Relaxed structures: AgGaS2

The amount of Te in AgGaS2 was varied, by putting it in place of one Ag atom in cells of 40 and 16 atoms. In each cell the atoms and the lattice relaxed.

Te substituting for Ag in AgGaS2 (I-42d), 10% Te, spin-polarized, relaxed in r2SCAN:
40
Lattice="8.6909 -2.9397 5.0794 -8.7759 2.8467 5.1688 -2.9887 -8.8306 5.2249" pbc="T T T"
Ga -3.031 -0.059 2.541
Ag 0.046 -2.951 2.557
S -1.563 -1.332 3.8
S 1.384 -4.669 3.871
S -4.415 1.165 3.901
Ag -3.205 -2.866 5.042
Ga -0.08 -5.919 5.115
Ag 2.781 -2.853 5.113
Ga -5.891 -0.049 5.145
Ga -0.165 -0.175 5.167
Ag -3.107 -8.654 5.265
S -1.214 -4.177 6.188
S 4.428 -4.445 6.347
S -7.179 1.397 6.366
S 1.072 -7.374 6.495
S -4.721 -1.474 6.501
S 1.151 -1.47 6.518
S -4.811 -7.375 6.615
Ga -0.049 -8.996 7.724
Ag 2.927 -6.007 7.689
Ga -5.948 -2.996 7.712
Ga -0.033 -2.954 7.748
Ag -2.792 -0.165 7.699
Te -1.961 -6.005 7.925
S -4.502 -4.254 8.913
S 1.432 -4.255 8.914
S 1.408 -10.218 8.977
S 4.22 -7.725 9.042
S -10.314 -4.316 9.048
S -1.525 -1.853 9.086
S -1.317 -8.035 9.399
Ga 2.725 -8.915 10.333
Ag -5.966 -5.812 10.26
Ga -3.102 -3.064 10.259
Ag -0.161 -5.611 10.35
S -4.327 -7.418 11.538
S 1.497 -7.332 11.466
S -1.935 -4.444 11.689
Ag 0.016 -8.837 12.878
Ga -3.088 -6.024 12.874

Te substituting for Ag in AgGaS2 (I-42d), 10% Te, spin-polarized, relaxed in PBEsol:
40
Lattice="8.5309 -2.896 5.1297 -8.6036 2.8072 5.2032 -2.9163 -8.6717 5.2628" pbc="T T T"
Ag 0.037 -2.907 2.587
Ga -2.966 -0.049 2.556
S -1.541 -1.356 3.83
S 1.352 -4.544 3.919
S -4.325 1.203 3.919
Ag -3.159 -2.805 5.089
Ga -0.086 -5.814 5.194
Ag 2.732 -2.816 5.159
Ga -0.173 -0.189 5.222
Ga -5.771 -0.031 5.187
Ag -3.033 -8.505 5.319
S -1.219 -4.053 6.234
S 4.319 -4.37 6.397
S -7.083 1.378 6.426
S 1.123 -7.254 6.546
S -4.584 -1.427 6.558
S 1.196 -1.435 6.57
S -4.641 -7.209 6.683
Ga -0.019 -8.851 7.792
Ag 2.885 -5.893 7.751
Ga -5.838 -2.928 7.78
Ga -0.008 -2.892 7.818
Ag -2.724 -0.158 7.76
Te -1.886 -5.91 7.951
S -4.392 -4.218 8.956
S 1.426 -4.224 8.994
S 1.409 -10.092 9.072
S 4.152 -7.55 9.108
S -10.11 -4.271 9.13
S -1.473 -1.765 9.162
S -1.256 -7.895 9.486
Ag -5.819 -5.698 10.334
Ag -0.188 -5.555 10.332
Ga -3.028 -3.012 10.328
Ga 2.688 -8.754 10.43
S -4.272 -7.277 11.631
S 1.434 -7.184 11.556
S -1.827 -4.372 11.752
Ag 0.035 -8.656 12.989
Ga -3.001 -5.912 12.975

Te substituting for Ag in AgGaS2 (I-42d), 10% Te, spin-polarized, relaxed in HSE06:
40
Lattice="8.7257 -2.9352 5.1525 -8.7818 2.8624 5.2047 -2.9767 -8.8247 5.2547" pbc="T T T"
Ag -0.001 -2.942 2.591
Ga -3.027 -0.04 2.558
S 1.394 -4.662 3.888
S -1.559 -1.293 3.851
S -4.424 1.181 3.914
Ag -3.166 -2.891 5.095
Ga -0.054 -5.912 5.152
Ag 2.83 -2.895 5.172
Ga -0.145 -0.152 5.223
Ga -5.884 -0.035 5.183
Ag -3.065 -8.681 5.325
S -1.169 -4.176 6.266
S 4.484 -4.447 6.44
S -7.155 1.398 6.444
S 1.092 -7.372 6.531
S -4.715 -1.478 6.527
S -4.795 -7.368 6.633
S 1.174 -1.469 6.553
Ga -0.024 -8.976 7.79
Ag 2.903 -5.98 7.76
Ga -5.934 -2.983 7.777
Ga -0.007 -2.924 7.83
Ag -2.838 -0.145 7.768
Te -1.947 -5.968 7.981
S -4.486 -4.217 9.008
S 1.447 -4.217 9.023
S 1.431 -10.178 9.07
S 4.25 -7.695 9.112
S -10.32 -4.268 9.123
S -1.509 -1.818 9.154
S -1.303 -7.997 9.449
Ag -5.921 -5.84 10.344
Ga -3.067 -3.039 10.349
Ga 2.776 -8.896 10.427
Ag -0.099 -5.646 10.461
S 1.557 -7.334 11.606
S -4.282 -7.406 11.663
S -1.895 -4.438 11.763
Ag -0.005 -8.815 12.993
Ga -3.055 -5.985 12.993

Te substituting for Ag in AgGaS2 (I-42d), 25% Te, spin-polarized, relaxed in r2SCAN:
16
Lattice="-3.0786 -3.1253 -5.0501 -2.9687 -2.9567 4.9013 -5.8722 5.9111 0.0305" pbc="T T T"
S -4.778 -1.825 -4.071
S -7.048 1.423 -3.67
Te -4.127 0.05 -2.219
S -7.47 -1.884 -1.533
S -7.431 4.283 -1.361
S -4.415 -4.255 -1.31
S -4.716 2.116 -0.811
Ga -8.863 -2.981 -0.146
Ga -8.734 2.903 -0.074
Ag -5.924 -0.651 0.085
S -7.466 1.331 1.06
S -4.038 -1.747 1.392
Ga -2.879 -0.099 2.383
Ga -8.885 0.132 2.364
Ag -5.988 3.02 2.39
Ag -8.653 2.782 4.796

Te substituting for Ag in AgGaS2 (I-42d), 25% Te, spin-polarized, relaxed in PBEsol:
16
Lattice="-2.9894 -3.0759 -5.0644 -2.9253 -2.8879 4.9274 -5.7659 5.8176 0.0696" pbc="T T T"
S -4.606 -1.813 -4.049
S -6.935 1.409 -3.645
Te -4.058 0.078 -2.185
S -7.313 -1.81 -1.517
S -1.541 -1.534 -1.428
S -4.317 -4.248 -1.305
S -4.655 2.09 -0.742
Ga -8.655 -2.902 -0.075
Ga -8.551 2.864 -0.045
Ag -5.794 -0.635 0.062
S -7.249 1.318 1.095
S -4.014 -1.744 1.392
Ga -2.843 -0.106 2.401
Ga -8.704 0.175 2.416
Ag -5.864 3.003 2.412
Ag -8.532 2.74 4.866

Te substituting for Ag in AgGaS2 (I-42d), 25% Te, spin-polarized, relaxed in HSE06:
16
Lattice="-3.0507 -3.102 -5.1179 -2.9791 -2.9592 5.005 -5.8712 5.9064 0.0384" pbc="T T T"
S -4.776 -1.797 -4.077
S -7.019 1.441 -3.734
Te -4.116 0.055 -2.236
S -7.439 -1.901 -1.496
S -7.425 4.28 -1.367
S -4.386 -4.255 -1.33
S -4.714 2.117 -0.846
Ga -8.85 -2.974 -0.102
Ga -8.726 2.909 -0.063
Ag -5.933 -0.619 0.133
S -7.473 1.352 1.118
S -4.039 -1.743 1.398
Ga -2.888 -0.119 2.444
Ga -8.885 0.149 2.432
Ag -5.921 3.007 2.448
Ag -8.679 2.82 4.913
